LaCo2BP (Cmcm)

The starting structure is that of CeRu2CP (Cmcm), with Ru replaced by Co, C replaced by B, and Ce replaced by La.

VASP relaxed the atoms and the lattice in PBE, with PBE PAW potentials (B, P, Co, La), a 520 eV cutoff, Gaussian smearing of 0.1 eV and 7×7×4 k-points along the computed cell's own vectors. The spins are collinear and spin–orbit coupling is left out, so no moment has an orbital part. An atom's moment is the part within a sphere round it, so the atoms' moments needn't add up to the cell's.

Computing times, on virtual CPUs of a shared Intel Xeon server
Method | k-points | Work | Runs | Total CPU time
PBE (VASP) | 7×7×4 | 1 cell of 10 atoms, relaxed | 6 | 2.1 h
A total includes any relaxation, mostly from another method's geometry, and further runs for band edges, spin states, other properties or references, whose cells and meshes can differ.

The PBE formation energy is against the pure elements, each relaxed by the same method, and has no fitted corrections. In a test on known compounds, such values lay typically 0.05 eV per atom from measured enthalpies, and over 0.18 in one case of ten. It doesn't show whether the crystal is stable against other compounds.

The crystal is orthorhombic, Cmcm (No. 63), with a = 3.956 Å, b = 10.654 Å, c = 6.771 Å. These and the sites are of the conventional cell, and the computed one has 10 atoms.

Element | Site | Position | Spin moment in PBE (μB)
B | 4b | 0, 1/2, 0 | 0.00
P | 4c | 0, 0.2264, 3/4 | 0.00
Co | 8f | 0, 0.3290, 0.0572 | 0.00
La | 4c | 0, 0.0569, 1/4 | 0.00

Net spin moment of the 10-atom cell: PBE gives 0.00 μB
Formation energy: PBE gives −0.550 eV/atom
Volume: PBE gives 14.27 Å³ per atom

In PBE the state given has no atom with a moment of 0.1 μB or more, and no gap or one of under 0.1 eV. Its spins started with sizes of 2.5 μB on Co. The crystal was first relaxed from a start with parallel spins, and two other patterns of signs were then tried at that geometry. Both ended with much the same moments as the first. An order that wasn't tried may lie lower. The relaxation kept the symmetry of the atoms and their starting spins. Any distortions of under 0.02 Å were then averaged out.